Relaxed structures: Hf5S8Se2

In Hf5S8Se2, one Se atom in 6 was replaced by As or I. All runs used one cell of 45 atoms, in which the atoms and the lattice relaxed.

As substituting for Se in Hf5S8Se2 (P-3m1), 1 in 6, relaxed in PBE+D3(BJ) (GPAW):
{"group": "P31m", "cell": {"a": 6.268, "c": 28.893}, "sites": [["As", "1a", 0, 0, 0.8561], ["Hf", "3c", 0, 0.6665, 0.0067], ["Hf", "3c", 0, 0.6667, 0.2037], ["Hf", "3c", 0, 0.6667, 0.4021], ["Hf", "3c", 0, 0.6667, 0.6006], ["Hf", "3c", 0, 0.6706, 0.7971], ["S", "1a", 0, 0, 0.0561], ["S", "1a", 0, 0, 0.2539], ["S", "1a", 0, 0, 0.4523], ["S", "1a", 0, 0, 0.6508], ["S", "2b", "1/3", "2/3", 0.056], ["S", "2b", "1/3", "2/3", 0.2539], ["S", "2b", "1/3", "2/3", 0.4523], ["S", "2b", "1/3", "2/3", 0.6508], ["S", "3c", 0, 0.3333, 0.3518], ["S", "3c", 0, 0.3333, 0.5503], ["S", "3c", 0, 0.3334, 0.1534], ["S", "3c", 0, 0.336, 0.7475], ["Se", "2b", "1/3", "2/3", 0.8546], ["Se", "3c", 0, 0.3314, 0.9494]]}

I substituting for Se in Hf5S8Se2 (P-3m1), 1 in 6, spin-polarized, relaxed in PBE+D3(BJ) (GPAW):
{"group": "P31m", "cell": {"a": 6.283, "c": 29.304}, "sites": [["Hf", "3c", 0, 0.6485, 0.791], ["Hf", "3c", 0, 0.6666, 0.5974], ["Hf", "3c", 0, 0.6667, 0.4019], ["Hf", "3c", 0, 0.6667, 0.2063], ["Hf", "3c", 0, 0.6671, 0.0117], ["I", "1a", 0, 0, 0.8577], ["S", "1a", 0, 0, 0.0601], ["S", "1a", 0, 0, 0.2557], ["S", "1a", 0, 0, 0.4514], ["S", "1a", 0, 0, 0.647], ["S", "2b", "1/3", "2/3", 0.0601], ["S", "2b", "1/3", "2/3", 0.2557], ["S", "2b", "1/3", "2/3", 0.4514], ["S", "2b", "1/3", "2/3", 0.6471], ["S", "3c", 0, 0.3232, 0.7434], ["S", "3c", 0, 0.3333, 0.5481], ["S", "3c", 0, 0.3333, 0.3525], ["S", "3c", 0, "1/3", 0.1568], ["Se", "2b", "1/3", "2/3", 0.8491], ["Se", "3c", 0, 0.3353, 0.9552]]}
